Orthorhombic HfTaW from first principles

This crystal was modelled from HfVW (Imma; itself made from ZrVW by substitution) by replacing V by Ta.

How was it computed?
Structure relaxed by PBE in the program VASP. Relaxed separately: the machine-learned potential SevenNet-0.

Computing times, on virtual CPUs of a shared server
Method | k-points | One run
PBE (VASP) | 10×10×10 | 2.7 min on 4 CPUs
r2SCAN (VASP) | 10×10×10 | 4.9 min on 6 CPUs
SevenNet-0 | n/a | under 1 s on 1 CPU
One run is the wall time to compute the 6-atom cell from scratch, at fixed geometry with those k-points, plus any analysis of its bands, orbitals and charges, which differs between methods.

The density of states is a broadened average over interpolated bands, and can be 20% or more from the value at the Fermi level itself.

Where are the atoms?
The crystal is orthorhombic, Imma (No. 74), with a = 5.378 Å, b = 5.564 Å, c = 7.696 Å. Its sites are Ta 4b (0, 0, 1/2); Hf 4e (0, 3/4, 0.124); W 4c (1/4, 1/4, 1/4).

What is known of its stability?
At 0 K, SevenNet-0 finds no imaginary vibration in a supercell of 48 atoms.

What does the calculation predict?
Method | Formation energy (eV/atom) | Volume per atom (Å³) | Bulk modulus (GPa) | Density of states at E_F (states/eV per atom)
PBE | −0.075 | 19.19 | n/a | 1.09
SevenNet-0 | −0.098 | 19.35 | 190 | n/a

It has no band gap in PBE.